Relaxed structures: Hf4N5

One point defect at a time was put into Hf4N5: N vacancy (4-fold site); N vacancy (5-fold site); Hf vacancy. The perfect cell has 36 atoms. Its lattice was held, and the atoms relaxed.

Hf4N5 (I4/m), relaxed in r2SCAN:
{"group": "I4/m", "cell": {"a": 7.158, "c": 4.409}, "sites": [["Hf", "8h", 0.1024, 0.2891, 0], ["N", "2a", 0, 0, 0], ["N", "8h", 0.1091, 0.3173, 0.5]]}

A neutral N vacancy (4-fold site) in Hf4N5 (I4/m), 36-atom cell, relaxed in r2SCAN:
{"group": "I4/m", "cell": {"a": 10.123, "c": 8.818}, "sites": [["Hf", "8h", 0.0911, 0.8059, 0.5], ["Hf", "8h", 0.1017, 0.7861, 0], ["Hf", "16i", 0.0919, 0.3019, 0.2471], ["N", "2b", 0, 0, 0.5], ["N", "4d", 0, 0.5, 0.25], ["N", "8h", 0.1022, 0.2843, 0], ["N", "8h", 0.1057, 0.2891, 0.5], ["N", "16i", 0.1049, 0.7873, 0.2496]]}

A neutral N vacancy (4-fold site) in Hf4N5 (I4/m), 36-atom cell, relaxed in PBEsol:
{"group": "I4/m", "cell": {"a": 10.048, "c": 8.8}, "sites": [["Hf", "8h", 0.0913, 0.8054, 0.5], ["Hf", "8h", 0.1034, 0.7816, 0], ["Hf", "16i", 0.0918, 0.3007, 0.2462], ["N", "2b", 0, 0, 0.5], ["N", "4d", 0, 0.5, 0.25], ["N", "8h", 0.1024, 0.2853, 0], ["N", "8h", 0.1038, 0.2909, 0.5], ["N", "16i", 0.1049, 0.7897, 0.2489]]}

A neutral N vacancy (5-fold site) in Hf4N5 (I4/m), 36-atom cell, relaxed in r2SCAN:
35
Lattice="0 -7.1579 -4.409 0 -7.1579 4.409 -7.1579 0 4.409" pbc="T T T"
N -2.282 -7.923 -2.207
N -0.765 -4.879 -2.199
Hf -0.756 -12.174 0
N -1.31 -9.949 0
N -4.359 -8.467 0
Hf -2.05 -7.862 0
Hf -5.222 -6.471 0
Hf -0.7 -5.058 0
N -1.298 -2.827 0
N -0.002 -0.028 0
Hf -2.834 -12.812 2.119
Hf -5.669 -11.487 2.226
N -3.568 -10.747 2.212
Hf -1.513 -9.99 2.204
N -6.368 -9.433 2.206
Hf -4.3 -8.68 2.195
N -2.282 -7.923 2.207
N -4.881 -6.362 2.18
N -0.765 -4.879 2.199
Hf -5.669 -4.329 2.183
N -3.568 -3.589 2.197
Hf -1.513 -2.832 2.205
Hf -4.3 -1.522 2.214
Hf -2.834 -5.654 2.29
N -5.826 -11.534 4.409
Hf -6.428 -9.2 4.409
N -4.354 -8.468 4.409
Hf -2.069 -7.903 4.409
N -7.143 -7.155 4.409
Hf -5.099 -6.437 4.409
N -2.79 -5.841 4.409
N -5.846 -4.368 4.409
Hf -6.424 -2.115 4.409
N -6.368 -9.433 6.612
N -4.881 -6.362 6.638

A neutral N vacancy (5-fold site) in Hf4N5 (I4/m), 36-atom cell, relaxed in PBEsol:
35
Lattice="0 -7.105 -4.4 0 -7.105 4.4 -7.105 0 4.4" pbc="T T T"
N -2.248 -7.854 -2.198
N -0.755 -4.861 -2.193
Hf -0.748 -12.086 0
N -1.318 -9.877 0
N -4.307 -8.412 0
Hf -2.047 -7.831 0
Hf -5.177 -6.415 0
Hf -0.692 -5.01 0
N -1.305 -2.816 0
N -0.002 -0.021 0
Hf -2.815 -12.715 2.111
Hf -5.626 -11.401 2.219
N -3.543 -10.671 2.209
Hf -1.486 -9.913 2.206
N -6.336 -9.348 2.2
Hf -4.275 -8.599 2.191
N -2.248 -7.854 2.198
N -4.854 -6.33 2.176
N -0.755 -4.861 2.193
Hf -5.626 -4.296 2.181
N -3.543 -3.566 2.191
Hf -1.486 -2.808 2.194
Hf -4.275 -1.494 2.209
Hf -2.815 -5.61 2.289
N -5.774 -11.43 4.4
Hf -6.371 -9.151 4.4
N -4.307 -8.421 4.4
Hf -2.068 -7.849 4.4
N -7.098 -7.101 4.4
Hf -5.06 -6.391 4.4
N -2.782 -5.784 4.4
N -5.799 -4.326 4.4
Hf -6.371 -2.099 4.4
N -6.336 -9.348 6.6
N -4.854 -6.33 6.624

A neutral Hf vacancy in Hf4N5 (I4/m), 36-atom cell, relaxed in r2SCAN:
35
Lattice="0 -7.1579 -4.409 0 -7.1579 4.409 -7.1579 0 4.409" pbc="T T T"
N -2.343 -8.001 -2.176
N -0.777 -4.872 -2.235
Hf -0.597 -12.512 0
N -1.316 -9.849 0
N -4.404 -8.506 0
Hf -2.053 -7.83 0
N -2.585 -5.847 0
Hf -0.662 -5.048 0
N -1.302 -2.821 0
Hf -1.58 -10.049 2.142
Hf -4.407 -8.468 2.087
Hf -5.57 -4.331 2.078
Hf -2.848 -12.811 2.244
N -3.544 -10.792 2.234
N -6.326 -9.45 2.198
N -2.343 -8.001 2.176
Hf -2.848 -5.653 2.165
N -0.777 -4.872 2.235
N -3.544 -3.634 2.175
Hf -5.57 -11.489 2.331
N -4.805 -6.329 2.306
Hf -1.58 -2.891 2.267
Hf -4.407 -1.31 2.322
N -5.945 -11.389 4.409
Hf -6.417 -9.211 4.409
N -4.433 -8.419 4.409
Hf -2.184 -7.978 4.409
N -0.23 -7.318 4.409
N -7.141 -7.14 4.409
Hf -5.09 -6.38 4.409
N -2.71 -5.906 4.409
N -5.836 -4.384 4.409
Hf -6.463 -1.997 4.409
N -4.805 -6.329 6.512
N -6.326 -9.45 6.62

A neutral Hf vacancy in Hf4N5 (I4/m), 36-atom cell, relaxed in PBEsol:
35
Lattice="0 -7.105 -4.4 0 -7.105 4.4 -7.105 0 4.4" pbc="T T T"
N -2.305 -7.926 -2.174
N -0.759 -4.844 -2.226
Hf -0.612 -12.39 0
N -1.318 -9.799 0
N -4.353 -8.45 0
Hf -2.061 -7.78 0
N -2.585 -5.794 0
Hf -0.658 -5.014 0
N -1.297 -2.803 0
Hf -1.544 -9.963 2.148
Hf -4.359 -8.444 2.1
Hf -5.55 -4.313 2.078
Hf -2.829 -12.718 2.241
N -3.525 -10.692 2.234
N -6.298 -9.371 2.193
N -2.305 -7.926 2.174
Hf -2.829 -5.613 2.159
N -0.759 -4.844 2.226
N -3.525 -3.587 2.166
Hf -5.55 -11.418 2.322
N -4.779 -6.291 2.298
Hf -1.544 -2.858 2.252
Hf -4.359 -1.339 2.3
N -5.897 -11.305 4.4
Hf -6.377 -9.141 4.4
N -4.389 -8.374 4.4
Hf -2.161 -7.913 4.4
N -0.219 -7.247 4.4
N -7.09 -7.088 4.4
Hf -5.037 -6.334 4.4
N -2.713 -5.846 4.4
N -5.783 -4.337 4.4
Hf -6.402 -1.984 4.4
N -4.779 -6.291 6.502
N -6.298 -9.371 6.607
